Computed properties of U4Sb4BiAs3 (I-42m)

U4Sb4BiAs3 was derived from USbBi (P4/nmm) by replacing 75% of the Bi by As in an ordered pattern.

How was it computed?
Structure relaxed by PBEsol in the program VASP. Relaxed separately: the machine-learned potential PET-OMat-S.

Computing times, on virtual CPUs of a shared Intel Xeon server
Method | k-points | One run
PBEsol (VASP) | 6×6×6 | 3.2 min on 8 CPUs
PET-OMat-S | n/a | under 1 s on 1 CPU
One run is the wall time to compute the 12-atom cell from scratch, at fixed geometry with those k-points, plus any analysis of its bands, orbitals and charges, which differs between methods.

In compounds of U, Np and Pu the orbital moment opposes the spin and is usually the larger, so a spin moment doesn't compare with a measured moment. Several 5f metals to which DFT gives moments, such as δ-Pu and UAl2, really have no magnetic order. Spin-orbit coupling is left out of the properties listed below, though it is strong in a 5f shell. PBEsol: Without a Hubbard U, the 5f levels lie too near the Fermi level, and PBEsol's volumes for magnetic 5f compounds are typically 4 to 5% below the measured ones. Bulk U4Sb4BiAs3 was computed with parallel spins. At its relaxed geometry under PBEsol, one antiparallel start ends about 15 meV per magnetic atom higher, and no other order was tried.

Where are the atoms?
data_U4Sb4BiAs3
_symmetry_space_group_name_H-M 'I-42m'
_symmetry_Int_Tables_number 121
_cell_length_a 5.874
_cell_length_b 5.874
_cell_length_c 16.682
_cell_angle_alpha 90
_cell_angle_beta 90
_cell_angle_gamma 90
loop_
_atom_site_label
_atom_site_fract_x
_atom_site_fract_y
_atom_site_fract_z
Sb1 0.264 0.264 0.3194
As1 0 0.5 0
Bi1 0 0 0
As2 0 0 0.5
U1 0.2676 0.2676 0.1326

What does the calculation predict?
Formation energy (eV/atom): PBEsol gives −0.220, PET-OMat-S gives −0.280
Spin moment per atom (μB): PBEsol gives 0.51
Volume per atom (Å³): PBEsol gives 23.98, PET-OMat-S gives 25.31
Bulk modulus (GPa): PET-OMat-S gives 76

It has no band gap in PBEsol, and the states at the Fermi level are mainly U f.

What is known of its stability?
At 0 K, PET-OMat-S finds no imaginary vibration in a supercell of 48 atoms. Its PBEsol energy of mixing from USbBi and USbAs in the P4/nmm structure is +15 meV/atom.